Relaxed structures: In2Al2PAs3

In In2Al2PAs3, a fraction x of the P atoms was replaced by N. Every composition used one cell of 16 atoms with 2 of these sites, and the atoms and the lattice relaxed.

In2Al2PAs3 (P-4m2), relaxed in r2SCAN (VASP):
{"group": "P-4m2", "cell": {"a": 4.123, "c": 11.701}, "sites": [["Al", "2g", 0, 0.5, 0.3818], ["As", "1d", 0, 0, 0.5], ["As", "2f", 0.5, 0.5, 0.2658], ["In", "2g", 0, 0.5, 0.8721], ["P", "1a", 0, 0, 0]]}

In2Al2PAs3 (P-4m2), relaxed in PBEsol (VASP):
{"group": "P-4m2", "cell": {"a": 4.119, "c": 11.671}, "sites": [["Al", "2g", 0, 0.5, 0.3813], ["As", "1d", 0, 0, 0.5], ["As", "2f", 0.5, 0.5, 0.2647], ["In", "2g", 0, 0.5, 0.8727], ["P", "1a", 0, 0, 0]]}

In4Al4PNAs6 (I-42m), relaxed in PBEsol (VASP):
{"group": "I-42m", "cell": {"a": 5.715, "c": 22.816}, "sites": [["Al", "8i", 0.2402, 0.2402, 0.3119], ["As", "4e", 0, 0, 0.2458], ["As", "8h", 0, 0.5, 0.1273], ["In", "8i", 0.2241, 0.2241, 0.0559], ["N", "2a", 0, 0, 0], ["P", "2b", 0, 0, 0.5]]}

In2Al2NAs3 (P-4m2), relaxed in r2SCAN (VASP):
{"group": "P-4m2", "cell": {"a": 3.976, "c": 11.155}, "sites": [["Al", "2g", 0, 0.5, 0.3712], ["As", "1d", 0, 0, 0.5], ["As", "2f", 0.5, 0.5, 0.2458], ["In", "2g", 0, 0.5, 0.9031], ["N", "1a", 0, 0, 0]]}

In2Al2NAs3 (P-4m2), relaxed in PBEsol (VASP):
{"group": "P-4m2", "cell": {"a": 3.969, "c": 11.157}, "sites": [["Al", "2g", 0, 0.5, 0.3706], ["As", "1d", 0, 0, 0.5], ["As", "2f", 0.5, 0.5, 0.2446], ["In", "2g", 0, 0.5, 0.9041], ["N", "1a", 0, 0, 0]]}
